Relaxed structures: Cu2SiS3

The amount of Cr in Cu2SiS3 was varied, by putting it in place of one Cu atom (site 1 of 2) in cells of 36 and 12 atoms. In each cell the atoms and the lattice relaxed.

Cr substituting for Cu (site 1 of 2) in Cu2SiS3 (Cc), 8.33% Cr, spin-polarized, relaxed in HSE06:
36
Lattice="-1.2476 -5.6478 -6.031 -1.2506 5.6413 -6.0244 8.307 -0.0058 -5.9223" pbc="T T T"
Cu 4.847 -1.025 -14.974
S 3.764 0.931 -14.39
Cu 3.925 -2.886 -12.017
Cr 3.934 1.027 -11.96
Cu 7.05 -4.646 -11.918
Si 0.781 -0.973 -11.893
S 6.105 -2.656 -11.252
S 2.78 -1.022 -11.303
S 2.848 3.075 -11.264
S 5.979 4.698 -11.27
S -0.293 0.807 -11.121
S 6.181 0.82 -11.015
Cu -0.254 -2.788 -9.047
Cu 6.114 -2.769 -8.955
Cu 2.892 -1.002 -8.985
Cu 2.954 2.843 -8.988
Si 2.995 -4.706 -8.886
Si -0.163 0.935 -8.891
Si 6.246 0.93 -8.793
S 1.942 -2.993 -8.305
S 1.846 0.938 -8.308
S -1.241 2.646 -8.345
S 5.154 2.641 -8.271
S -1.251 -0.834 -8.123
S 5.115 -0.826 -8.058
S 1.922 4.803 -8.095
Cu -1.255 2.796 -6.063
Cu 1.935 -2.909 -6.023
Cu 1.906 1 -5.987
Si -1.103 -0.96 -5.889
Si 5.219 -0.909 -5.825
S 0.902 -0.97 -5.314
S 0.937 2.977 -5.306
S 4.119 0.859 -5.086
Cu 0.963 -1.006 -2.993
S -0.058 0.938 -2.279

Cr substituting for Cu (site 1 of 2) in Cu2SiS3 (Cc), 8.33% Cr, spin-polarized, relaxed in PBEsol:
36
Lattice="-1.1721 -5.5241 -5.9565 -1.1731 5.5221 -5.9545 8.2492 -0.0019 -5.9449" pbc="T T T"
Cu 4.95 -0.968 -14.877
S 3.897 0.932 -14.259
Cu 3.983 -2.842 -11.929
Cr 3.974 0.979 -11.906
Cu 7.062 2.707 -11.928
Si 0.876 -0.966 -11.783
S 6.111 -2.665 -11.176
S 2.901 -1.002 -11.194
S 2.913 2.935 -11.158
S 6.056 4.588 -11.192
S -0.204 0.834 -11.048
S 6.162 0.843 -11.005
Cu -0.167 -2.699 -8.945
Cu 6.115 -2.684 -8.922
Cu 2.967 -0.945 -8.932
Cu 2.991 2.813 -8.918
Si 3.027 -4.583 -8.827
Si -0.084 0.94 -8.804
Si 6.232 0.937 -8.769
S 1.98 -2.853 -8.219
S 1.945 0.936 -8.219
S -1.158 2.665 -8.225
S 5.139 2.659 -8.215
S -1.178 -0.851 -8.073
S 5.098 -0.843 -8.068
S 1.953 4.664 -8.074
Cu 1.972 -2.861 -5.978
Cu 1.953 0.951 -5.954
Cu -1.16 -4.568 -5.933
Si -1.046 -0.957 -5.825
Si 5.199 -0.909 -5.823
S 0.979 -0.96 -5.245
S 0.96 2.846 -5.237
S 4.085 0.875 -5.118
Cu 0.999 -0.953 -2.979
S 0.008 0.936 -2.237

Cr substituting for Cu (site 1 of 2) in Cu2SiS3 (Cc), 8.33% Cr, spin-polarized, relaxed in r2SCAN:
36
Lattice="-1.2035 -5.5808 -5.9965 -1.2057 5.5773 -5.9929 8.287 -0.0036 -5.9471" pbc="T T T"
Cu 4.928 -0.993 -14.942
S 3.842 0.931 -14.349
Cu 3.966 -2.857 -11.988
Cu 7.071 2.752 -11.975
Cr 3.973 0.998 -11.949
Si 0.837 -0.974 -11.848
S 6.122 -2.661 -11.231
S 2.845 -1.017 -11.25
S 2.89 3.005 -11.219
S 6.028 4.64 -11.245
S -0.236 0.825 -11.098
S 6.197 0.837 -11.027
Cu -0.205 -2.742 -9
Cu 6.124 -2.724 -8.955
Cu 2.951 -0.97 -8.958
Cu 2.98 2.826 -8.958
Si 3.017 -4.637 -8.872
Si -0.116 0.941 -8.856
Si 6.25 0.936 -8.795
S 1.968 -2.918 -8.268
S 1.902 0.936 -8.268
S -1.192 2.658 -8.291
S 5.158 2.652 -8.255
S -1.206 -0.846 -8.108
S 5.118 -0.839 -8.081
S 1.947 4.725 -8.097
Cu -1.191 -4.604 -5.962
Cu 1.955 -2.879 -6.005
Cu 1.946 0.972 -5.974
Si -1.069 -0.96 -5.861
Si 5.213 -0.91 -5.837
S 0.944 -0.962 -5.279
S 0.953 2.903 -5.274
S 4.108 0.874 -5.12
Cu 0.995 -0.975 -2.985
S -0.024 0.935 -2.253

Cr substituting for Cu (site 1 of 2) in Cu2SiS3 (Cc), 25% Cr, spin-polarized, relaxed in HSE06:
12
Lattice="1.8828 -0.0151 -5.9962 -6.4091 0.0003 -0.1386 -3.2048 5.7153 -0.0553" pbc="T T T"
Cr -4.505 1.04 -6.054
Si -4.421 4.753 -5.99
S -5.592 3.123 -5.414
S -2.426 4.651 -5.394
S -2.218 0.842 -5.15
Cu -5.405 2.872 -3.134
Cu -2.263 4.692 -3.056
Si -2.126 0.94 -2.928
S -0.112 0.939 -2.371
S -3.201 2.669 -2.407
S -6.431 4.88 -2.228
Cu -3.203 2.784 -0.134

Cr substituting for Cu (site 1 of 2) in Cu2SiS3 (Cc), 25% Cr, spin-polarized, relaxed in PBEsol:
12
Lattice="1.9323 -0.013 -5.9662 -6.3118 -0.0043 -0.0544 -3.1523 5.574 -0.0138" pbc="T T T"
Cr -4.383 0.977 -5.987
Si -4.283 4.616 -5.883
S -5.431 2.958 -5.259
S -2.26 4.527 -5.284
S -2.164 0.854 -5.115
Cu -5.296 2.839 -3.009
Cu -2.148 4.608 -3.01
Si -2.076 0.936 -2.875
S -0.034 0.931 -2.334
S -3.139 2.683 -2.315
S -6.331 4.71 -2.17
Cu -3.139 2.686 -0.078

Cr substituting for Cu (site 1 of 2) in Cu2SiS3 (Cc), 25% Cr, spin-polarized, relaxed in r2SCAN:
12
Lattice="1.9138 -0.0123 -5.9919 -6.3684 -0.0009 -0.0925 -3.1834 5.6446 -0.0345" pbc="T T T"
Cr -4.437 1.006 -6.028
Si -4.358 4.681 -5.944
S -5.521 3.044 -5.34
S -2.353 4.584 -5.339
S -2.179 0.855 -5.144
Cu -5.36 2.863 -3.07
Cu -2.194 4.651 -3.028
Si -2.102 0.942 -2.91
S -0.075 0.937 -2.363
S -3.175 2.678 -2.364
S -6.388 4.792 -2.204
Cu -3.18 2.742 -0.108
